Trigonal CrPtSe2 from first principles

CrPtSe2 was built from MnPtTe2 (P-3m1; itself made from MnTe by substitution) by replacing Te by Se, then replacing Mn by Zn, then replacing Zn by Cr.

How was it computed?
We optimised the atoms and lattice with plane-wave PBE in VASP, keeping the symmetry. For comparison we relaxed it with the machine-learned potential MACE-MPA-0.

Computing times, on virtual CPUs of a shared server
Method | k-points | One run
PBE (VASP) | 11×11×7 | 2.6 min on 1 CPU
MACE-MPA-0 | n/a | under 1 s on 1 CPU
One run is the wall time to compute the 4-atom cell from scratch, at fixed geometry with those k-points, plus any analysis of its bands, orbitals and charges, which differs between methods.

A machine-learned potential finds that this structure, once disturbed, distorts and gains at least 74 meV per atom. The density of states is a broadened average over interpolated bands, and can be 20% or more from the value at the Fermi level itself. The Fermi velocity is from interpolated bands, which at times puts it 10 to 20% too low. Bulk CrPtSe2 was computed with parallel spins. At its relaxed geometry under PBE, the lower of two antiparallel starts ends about 20 meV per magnetic atom higher, and no other order was tried.

Where are the atoms?
data_CrPtSe2
_symmetry_space_group_name_H-M 'P-3m1'
_symmetry_Int_Tables_number 164
_cell_length_a 3.868
_cell_length_b 3.868
_cell_length_c 5.676
_cell_angle_alpha 90
_cell_angle_beta 90
_cell_angle_gamma 120
loop_
_atom_site_label
_atom_site_fract_x
_atom_site_fract_y
_atom_site_fract_z
Cr1 0 0 0
Se1 0.3333 0.6667 0.2365
Pt1 0 0 0.5

What is known of its stability?
At 0 K, MACE-MPA-0 finds it unstable against strain.

What does the calculation predict?
Property | Method and value
Formation energy (eV/atom) | PBE gives −0.147, MACE-MPA-0 gives −0.158
Spin moment per atom (μB) | PBE gives 0.75
Volume per atom (Å³) | PBE gives 18.39, MACE-MPA-0 gives 19.05
Density of states at E_F (states/eV per atom) | PBE gives 0.70
Mean Fermi velocity (10⁵ m/s) | PBE gives 4.3

It has no band gap in PBE, and the states at the Fermi level are mainly Pt d and Cr d.